Crystal record: Sc2FeSi2 (C2/m)

The starting structure is Materials Project mp-3618.

Method
VASP relaxed the atoms and the lattice in PBE, with PBE PAW potentials (Si, Sc_sv, Fe_pv), a 520 eV cutoff, Gaussian smearing of 0.1 eV and 7×7×3 k-points along the computed cell's own vectors. The spins are collinear and spin–orbit coupling is left out, so no moment has an orbital part. An atom's moment is the part within a sphere round it, so the atoms' moments needn't add up to the cell's.

Computing times, on virtual CPUs of a shared Intel Xeon server
Method | k-points | Work | Runs | Total CPU time
PBE (VASP) | 7×7×3 | 1 cell of 10 atoms, relaxed | 5 | 3.9 h
A total includes any relaxation, mostly from another method's geometry, and further runs for band edges, spin states, other properties or references, whose cells and meshes can differ.

The PBE formation energy is against the pure elements, each relaxed by the same method, and has no fitted corrections. In a test on known compounds, such values lay typically 0.05 eV per atom from measured enthalpies, and over 0.18 in one case of ten. It doesn't show whether the crystal is stable against other compounds.

Structure
The crystal is monoclinic (C2/m). Its 10-atom cell in JSON:
{"lattice_angstrom": [[4.9442, -1.9906, 0.0063], [4.9442, 1.9906, 0.0063], [-4.5276, 0.0, 8.2675]], "species": ["Si", "Si", "Si", "Si", "Sc", "Sc", "Sc", "Sc", "Fe", "Fe"], "fractional": [[0.4933, 0.4933, 0.1261], [0.3533, 0.3533, 0.4346], [0.5067, 0.5067, 0.8739], [0.6467, 0.6467, 0.5654], [0.8146, 0.8146, 0.8923], [0.0008, 0.0008, 0.6723], [0.1854, 0.1854, 0.1077], [0.9992, 0.9992, 0.3277], [0.729, 0.729, 0.3737], [0.271, 0.271, 0.6263]]}

Spin moments in μB, in the same order of atoms:
PBE: 0.00 0.00 0.00 0.00 0.00 0.00 0.00 0.00 0.00 0.00

Results
Net spin moment of the 10-atom cell: PBE gives 0.00 μB
Formation energy: PBE gives −0.774 eV/atom
Volume: PBE gives 16.28 Å³ per atom

In PBE the state given has no atom with a moment of 0.1 μB or more, and no gap or one of under 0.1 eV. Its spins started with sizes of 3 μB on Fe. The crystal was first relaxed from a start with parallel spins, and two other patterns of signs were then tried at that geometry. Both ended with much the same moments as the first. An order that wasn't tried may lie lower. The relaxation kept the symmetry of the atoms and their starting spins. Any distortions of under 0.02 Å were then averaged out.